Relaxed structures: Cu

Films of Cu with (311) faces were cut to different thicknesses. Each has the bulk's composition, and bare surfaces. The in-plane lattice was held at the bulk's, and all atoms relaxed.

The (311) surface of Cu (Fm-3m), 4.3 Å film, relaxed in LDA (Quantum ESPRESSO):
4
Lattice="2.4846 0 0 -1.2423 4.1203 0 0 0 16.1879" pbc="T T F"
Cu 1.242 1.899 6.649
Cu 0 3.787 7.492
Cu 0 1.457 8.695
Cu 1.242 3.345 9.539

The (311) surface of Cu (Fm-3m), 8.5 Å film, relaxed in LDA (Quantum ESPRESSO):
8
Lattice="2.4846 0 0 -1.2423 4.1203 0 0 0 20.4384" pbc="T T F"
Cu 1.242 1.867 6.602
Cu 0 3.743 7.519
Cu 0 1.474 8.63
Cu 1.242 3.366 9.685
Cu 1.242 1.129 10.753
Cu 0 3.021 11.808
Cu 0 0.752 12.919
Cu 1.242 2.628 13.836

The (311) surface of Cu (Fm-3m), 12.8 Å film, relaxed in LDA (Quantum ESPRESSO):
12
Lattice="2.4846 0 0 -1.2423 4.1203 0 0 0 24.6888" pbc="T T F"
Cu 1.242 1.854 6.588
Cu 0 3.731 7.505
Cu 0 1.462 8.619
Cu 1.242 3.353 9.677
Cu 1.242 1.113 10.74
Cu 0 2.992 11.816
Cu 0 0.753 12.873
Cu 1.242 2.633 13.949
Cu 1.242 0.393 15.012
Cu 0 2.284 16.07
Cu 0 0.015 17.183
Cu 1.242 1.891 18.101

The (311) surface of Cu (Fm-3m), 17.0 Å film, relaxed in LDA (Quantum ESPRESSO):
16
Lattice="2.4846 0 0 -1.2423 4.1203 0 0 0 28.9393" pbc="T T F"
Cu 1.242 1.861 6.591
Cu 0 3.737 7.503
Cu 0 1.467 8.619
Cu 1.242 3.357 9.671
Cu 1.242 1.114 10.738
Cu 0 2.991 11.808
Cu 0 0.746 12.866
Cu 1.242 2.62 13.941
Cu 1.242 0.376 14.999
Cu 0 2.25 16.073
Cu 0 0.005 17.132
Cu 1.242 1.882 18.202
Cu 0 3.76 19.269
Cu 0 1.529 20.32
Cu 1.242 3.38 21.436
Cu 1.242 1.136 22.349
